Relaxed structures: W2S3Se

In a sheet of W2S3Se, every W atom was replaced by Nb, Mo or Re. Each began in the structure of W2S3Se, and the atoms and the in-plane lattice relaxed within its symmetry.

A sheet of W2S3Se, relaxed in r2SCAN (VASP):
12
Lattice="11.1224 0 0 0 3.2157 0 0 0 16.5047" pbc="T T F"
Se 3.7 0 6.512
S 9.274 0 6.712
S 6.527 1.608 6.671
S 0.889 1.608 6.757
W 5.591 0 8.208
W 2.782 1.608 8.242
W 11.093 0 8.292
W 8.34 1.608 8.254
S 3.745 0 9.75
S 9.23 0 9.819
S 6.478 1.608 9.777
Se 0.938 1.608 9.995

A sheet of W2S3Se, relaxed in PBEsol (GPAW):
12
Lattice="10.9865 0 0 0 3.1766 0 0 0 16.5047" pbc="T T F"
Se 3.654 0 6.505
S 9.161 0 6.702
S 0.881 1.588 6.742
S 6.445 1.588 6.664
W 5.52 0 8.211
W 2.748 1.588 8.244
W 10.96 0 8.288
W 8.239 1.588 8.254
S 3.697 0 9.763
S 9.12 0 9.827
S 6.398 1.588 9.787
Se 0.927 1.588 10.001

A sheet of Nb2S3Se, relaxed in r2SCAN (VASP):
12
Lattice="11.6993 0 0 0 3.3827 0 0 0 16.5546" pbc="T T F"
Se 3.916 0 6.535
S 9.739 0 6.726
S 6.858 1.691 6.679
S 0.955 1.691 6.839
Nb 5.946 0 8.227
Nb 11.576 0 8.329
Nb 2.943 1.691 8.264
Nb 8.767 1.691 8.27
S 3.958 0 9.744
S 6.81 1.691 9.802
S 9.682 0 9.853
Se 0.995 1.691 10.003

A sheet of Nb2S3Se, relaxed in PBEsol (GPAW):
12
Lattice="11.5264 0 0 0 3.3247 0 0 0 16.5546" pbc="T T F"
Se 3.842 0 6.536
S 9.606 0 6.721
S 6.748 1.662 6.682
S 0.939 1.662 6.806
Nb 5.82 0 8.235
Nb 11.467 0 8.309
Nb 2.891 1.662 8.285
Nb 8.639 1.662 8.261
S 3.886 0 9.771
S 9.557 0 9.834
S 6.717 1.662 9.803
Se 0.967 1.662 10.026

A sheet of Mo2S3Se, relaxed in r2SCAN (VASP):
12
Lattice="11.1282 0 0 0 3.2168 0 0 0 16.5114" pbc="T T F"
Se 3.704 0 6.521
S 9.278 0 6.722
S 6.53 1.608 6.68
S 0.89 1.608 6.766
Mo 5.595 0 8.211
Mo 2.785 1.608 8.243
Mo 11.098 0 8.293
Mo 8.343 1.608 8.256
S 3.746 0 9.744
S 9.235 0 9.814
S 6.482 1.608 9.773
Se 0.939 1.608 9.988

A sheet of Mo2S3Se, relaxed in PBEsol (GPAW):
12
Lattice="10.9693 0 0 0 3.1713 0 0 0 16.5114" pbc="T T F"
Se 3.651 0 6.517
S 9.145 0 6.714
S 6.435 1.586 6.675
S 0.879 1.586 6.753
Mo 5.512 0 8.214
Mo 2.745 1.586 8.245
Mo 10.942 0 8.289
Mo 8.225 1.586 8.257
S 3.69 0 9.756
S 9.106 0 9.82
S 6.388 1.586 9.781
Se 0.926 1.586 9.992

A sheet of Re2S3Se, unstable to distortion according to a learned potential, relaxed in r2SCAN (VASP):
12
Lattice="11.5151 0 0 0 3.0646 0 0 0 16.4826" pbc="T T F"
S 6.745 1.532 6.535
S 0.887 1.532 6.602
Se 3.876 0 6.675
S 9.675 0 6.863
Re 5.968 0 8.193
Re 2.576 1.532 8.246
Re 8.396 1.532 8.234
Re 0.177 0 8.275
S 3.917 0 9.557
S 9.638 0 9.643
S 6.689 1.532 9.876
Se 0.951 1.532 10.141

A sheet of Re2S3Se, unstable to distortion according to a learned potential, relaxed in PBEsol (GPAW):
12
Lattice="11.3229 0 0 0 3.0205 0 0 0 16.4826" pbc="T T F"
S 6.63 1.51 6.505
S 0.871 1.51 6.58
Se 3.82 0 6.667
S 9.511 0 6.852
Re 5.88 0 8.196
Re 2.528 1.51 8.248
Re 8.242 1.51 8.234
Re 0.173 0 8.272
S 3.858 0 9.565
S 9.478 0 9.65
S 6.576 1.51 9.908
Se 0.935 1.51 10.162

A sheet of Re2S3Se, held on the lattice of W2S3Se, relaxed in r2SCAN (VASP):
12
Lattice="11.1238 0 0 0 3.2155 0 0 0 16.5047" pbc="T T F"
S 6.499 1.608 6.536
S 0.829 1.608 6.627
Se 3.757 0 6.69
S 9.322 0 6.854
Re 5.835 0 8.209
Re 8.131 1.608 8.25
Re 0.168 0 8.288
Re 2.519 1.608 8.253
S 3.797 0 9.568
S 9.288 0 9.68
S 6.442 1.608 9.902
Se 0.886 1.608 10.131

A sheet of Re2S3Se, held on the lattice of W2S3Se, relaxed in PBEsol (GPAW):
12
Lattice="10.9876 0 0 0 3.1763 0 0 0 16.5047" pbc="T T F"
S 6.416 1.588 6.528
S 0.818 1.588 6.608
Se 3.713 0 6.682
S 9.209 0 6.844
Re 5.762 0 8.213
Re 0.165 0 8.283
Re 2.485 1.588 8.255
Re 8.04 1.588 8.25
S 3.749 0 9.576
S 9.179 0 9.687
S 6.364 1.588 9.916
Se 0.871 1.588 10.146
